Relaxed structures: SnGeSe4

In a sheet of SnGeSe4, a fraction x of the Se atoms was replaced by Te. Every composition used one cell of 6 atoms with 4 of these sites, and the atoms and the in-plane lattice relaxed.

A sheet of SnGeSe4, relaxed in PBE (SIESTA):
6
Lattice="3.7992 0 0 0 6.5906 0 0 0 16.1586" pbc="T T F"
Se 1.9 1.024 6.52
Se 0 4.48 6.484
Ge 0 0 8.079
Sn 1.9 3.295 8.079
Se 1.9 5.567 9.639
Se 0 2.11 9.675

A sheet of SnGeTeSe3, relaxed in PBEsol (VASP):
6
Lattice="3.6731 0 0 0 6.5964 0 0 0 16.2175" pbc="T T F"
Te 1.837 1.039 6.344
Se 0 4.516 6.599
Sn 1.837 3.307 8.134
Ge 0 6.54 8.196
Se 0 2.129 9.691
Se 1.837 5.556 9.69

A sheet of SnGeTeSe3, relaxed in PBE (SIESTA):
6
Lattice="3.7912 0 0 0 6.7852 0 0 0 16.2175" pbc="T T F"
Te 1.896 1.092 6.308
Se 0 4.624 6.564
Sn 1.896 3.4 8.135
Ge 0 6.723 8.196
Se 0 2.206 9.726
Se 1.896 5.704 9.723

A sheet of SnGeTe2Se2, relaxed in PBEsol (VASP):
6
Lattice="3.7362 0 0 0 6.6991 0 0 0 16.2858" pbc="T T F"
Te 0 4.605 6.316
Se 1.868 1.059 6.664
Ge 0 0 8.143
Sn 1.868 3.35 8.143
Se 1.868 5.64 9.622
Te 0 2.094 9.97

A sheet of SnGeTe2Se2, relaxed in PBE (SIESTA):
6
Lattice="3.8777 0 0 0 6.8617 0 0 0 16.2858" pbc="T T F"
Te 0 4.686 6.292
Se 1.939 1.098 6.626
Ge 0 0 8.143
Sn 1.939 3.431 8.143
Se 1.939 5.764 9.66
Te 0 2.176 9.994

A sheet of SnGeTe3Se, unstable to distortion according to a learned potential, relaxed in PBEsol (VASP):
6
Lattice="3.8228 0 0 0 6.7179 0 0 0 16.3542" pbc="T T F"
Te 0 4.608 6.373
Te 1.911 0.998 6.484
Sn 1.911 3.392 8.195
Ge 0 6.698 8.286
Se 1.911 5.632 9.723
Te 0 2.185 10.001

A sheet of SnGeTe3Se, unstable to distortion according to a learned potential, relaxed in PBE (SIESTA):
6
Lattice="3.955 0 0 0 6.9156 0 0 0 16.3542" pbc="T T F"
Te 1.978 1.077 6.437
Te 0 4.724 6.359
Sn 1.978 3.487 8.211
Ge 0 6.885 8.266
Se 1.978 5.791 9.757
Te 0 2.242 10.032

A sheet of SnGeTe4, relaxed in PBEsol (VASP):
6
Lattice="3.8946 0 0 0 6.8288 0 0 0 16.4226" pbc="T T F"
Te 0 4.635 6.428
Te 1.947 1.052 6.489
Ge 0 0 8.211
Sn 1.947 3.414 8.211
Te 1.947 5.777 9.933
Te 0 2.193 9.994

A sheet of SnGeTe4, relaxed in PBE (SIESTA):
6
Lattice="4.0142 0 0 0 7.05 0 0 0 16.4226" pbc="T T F"
Te 0 4.77 6.398
Te 2.007 1.11 6.452
Ge 0 0 8.211
Sn 2.007 3.525 8.211
Te 0 2.28 10.025
Te 2.007 5.94 9.97
